Relaxed structures: SnO2

Biaxial strain was applied to SnO2 in the (110) plane. Positive strain is tensile. The atoms and the rest of the lattice relaxed, so that the only stress is the imposed one.

SnO2 (P42/mnm), relaxed in PBEsol+D3 (GPAW):
{"group": "P4_2/mnm", "cell": {"a": 4.746, "c": 3.199}, "sites": [["O", "4f", 0.194, 0.806, 0.5], ["Sn", "2a", 0, 0, 0]]}

SnO2 (P42/mnm), +1.2% biaxial strain in the (110) plane, relaxed in r2SCAN (VASP):
{"group": "Cmmm", "cell": {"a": 6.71, "b": 6.821, "c": 3.246}, "sites": [["O", "4g", 0.1933, 0.5, 0], ["O", "4j", 0, 0.1937, 0.5], ["Sn", "2a", 0, 0, 0], ["Sn", "2c", 0, 0.5, 0.5]]}

SnO2 (P42/mnm), +1.2% biaxial strain in the (110) plane, relaxed in PBEsol (Quantum ESPRESSO):
{"group": "Cmmm", "cell": {"a": 6.723, "b": 6.834, "c": 3.26}, "sites": [["O", "4g", 0.1928, 0.5, 0], ["O", "4j", 0, 0.1932, 0.5], ["Sn", "2a", 0, 0, 0], ["Sn", "2c", 0, 0.5, 0.5]]}

SnO2 (P42/mnm), +1.2% biaxial strain in the (110) plane, relaxed in PBEsol+D3 (GPAW):
{"group": "Cmmm", "cell": {"a": 6.682, "b": 6.793, "c": 3.237}, "sites": [["O", "4g", 0.1932, 0.5, 0], ["O", "4j", 0, 0.1936, 0.5], ["Sn", "2a", 0, 0, 0], ["Sn", "2c", 0, 0.5, 0.5]]}

SnO2 (P42/mnm), +2.4% biaxial strain in the (110) plane, relaxed in r2SCAN (VASP):
{"group": "Cmmm", "cell": {"a": 6.681, "b": 6.902, "c": 3.285}, "sites": [["O", "4g", 0.1926, 0.5, 0], ["O", "4j", 0, 0.1933, 0.5], ["Sn", "2a", 0, 0, 0], ["Sn", "2c", 0, 0.5, 0.5]]}

SnO2 (P42/mnm), +2.4% biaxial strain in the (110) plane, relaxed in PBEsol (Quantum ESPRESSO):
{"group": "Cmmm", "cell": {"a": 6.694, "b": 6.915, "c": 3.298}, "sites": [["O", "4g", 0.192, 0.5, 0], ["O", "4j", 0, 0.1927, 0.5], ["Sn", "2a", 0, 0, 0], ["Sn", "2c", 0, 0.5, 0.5]]}

SnO2 (P42/mnm), +2.4% biaxial strain in the (110) plane, relaxed in PBEsol+D3 (GPAW):
{"group": "Cmmm", "cell": {"a": 6.653, "b": 6.874, "c": 3.276}, "sites": [["O", "4g", 0.1924, 0.5, 0], ["O", "4j", 0, 0.1932, 0.5], ["Sn", "2a", 0, 0, 0], ["Sn", "2c", 0, 0.5, 0.5]]}

SnO2 (P42/mnm), +3.6% biaxial strain in the (110) plane, relaxed in r2SCAN (VASP):
{"group": "Cmmm", "cell": {"a": 6.653, "b": 6.983, "c": 3.323}, "sites": [["O", "4g", 0.1919, 0.5, 0], ["O", "4j", 0, 0.1929, 0.5], ["Sn", "2a", 0, 0, 0], ["Sn", "2c", 0, 0.5, 0.5]]}

SnO2 (P42/mnm), +3.6% biaxial strain in the (110) plane, relaxed in PBEsol (Quantum ESPRESSO):
{"group": "Cmmm", "cell": {"a": 6.667, "b": 6.996, "c": 3.337}, "sites": [["O", "4g", 0.1912, 0.5, 0], ["O", "4j", 0, 0.1923, 0.5], ["Sn", "2a", 0, 0, 0], ["Sn", "2c", 0, 0.5, 0.5]]}

SnO2 (P42/mnm), +3.6% biaxial strain in the (110) plane, relaxed in PBEsol+D3 (GPAW):
{"group": "Cmmm", "cell": {"a": 6.625, "b": 6.954, "c": 3.314}, "sites": [["O", "4g", 0.1916, 0.5, 0], ["O", "4j", 0, 0.1928, 0.5], ["Sn", "2a", 0, 0, 0], ["Sn", "2c", 0, 0.5, 0.5]]}

SnO2 (P42/mnm), +3.6% biaxial strain in the (110) plane, other dimensions held, relaxed in r2SCAN (VASP):
{"group": "Cmmm", "cell": {"a": 6.74, "b": 6.983, "c": 3.323}, "sites": [["O", "4g", 0.192, 0.5, 0], ["O", "4j", 0, 0.1925, 0.5], ["Sn", "2a", 0, 0, 0], ["Sn", "2c", 0, 0.5, 0.5]]}

SnO2 (P42/mnm), +3.6% biaxial strain in the (110) plane, other dimensions held, relaxed in PBEsol (Quantum ESPRESSO):
{"group": "Cmmm", "cell": {"a": 6.753, "b": 6.996, "c": 3.337}, "sites": [["O", "4g", 0.1913, 0.5, 0], ["O", "4j", 0, 0.1919, 0.5], ["Sn", "2a", 0, 0, 0], ["Sn", "2c", 0, 0.5, 0.5]]}

SnO2 (P42/mnm), +3.6% biaxial strain in the (110) plane, other dimensions held, relaxed in PBEsol+D3 (GPAW):
{"group": "Cmmm", "cell": {"a": 6.712, "b": 6.954, "c": 3.314}, "sites": [["O", "4g", 0.1917, 0.5, 0], ["O", "4j", 0, 0.1924, 0.5], ["Sn", "2a", 0, 0, 0], ["Sn", "2c", 0, 0.5, 0.5]]}
